Trigonal Rb2LiFeF6 from first principles

The starting structure is that of CsNiF3 (P6_3/mmc), with Cs replaced by Rb and Ni replaced by equal parts of Li and Fe in one ordered arrangement.

The geometry is from PBE (Quantum ESPRESSO, 45 Ry cutoff) under symmetry constraints. Values from the machine-learned potential MACE-MPA-0+D3(BJ) follow a separate relaxation.

Computing times, on virtual CPUs of a shared server
Method | k-points | One run
PBE (Quantum ESPRESSO) | 5×5×5 | 2.2 min on 4 CPUs
MACE-MPA-0+D3(BJ) | n/a | under 1 s on 1 CPU
One run is the wall time to compute the 10-atom cell from scratch, at fixed geometry with those k-points, plus any analysis of its bands, orbitals and charges, which differs between methods.

The spins were started parallel, and another order may lie lower.

The crystal is trigonal, P-3m1 (No. 164), with a = 6.077 Å, c = 5.130 Å. Its sites are Li 1a (0, 0, 0); F 6i (0.1463, 0.2926, 0.263); Fe 1b (0, 0, 1/2); Rb 2d (2/3, 1/3, 0.228).

Property | PBE | MACE-MPA-0+D3(BJ)
Band gap (eV) | 1.62 | n/a
Formation energy (eV/atom) | −2.633 | n/a
Spin moment per atom (μB) | 0.50 | n/a
Volume per atom (Å³) | 16.41 | 16.43
Bulk modulus (GPa) | n/a | 24
Shear modulus (GPa) | n/a | 11
Highest TO phonon at Γ (cm⁻¹) | 551 | 563

In PBE the valence edge is mainly F p and Fe d; the conduction edge is mainly Fe d. In VASP, PBE gives a band gap of 1.46 eV.

At 0 K, PBE finds almost no stiffness against one strain, though PBE in the program VASP finds no imaginary vibration at the zone centre.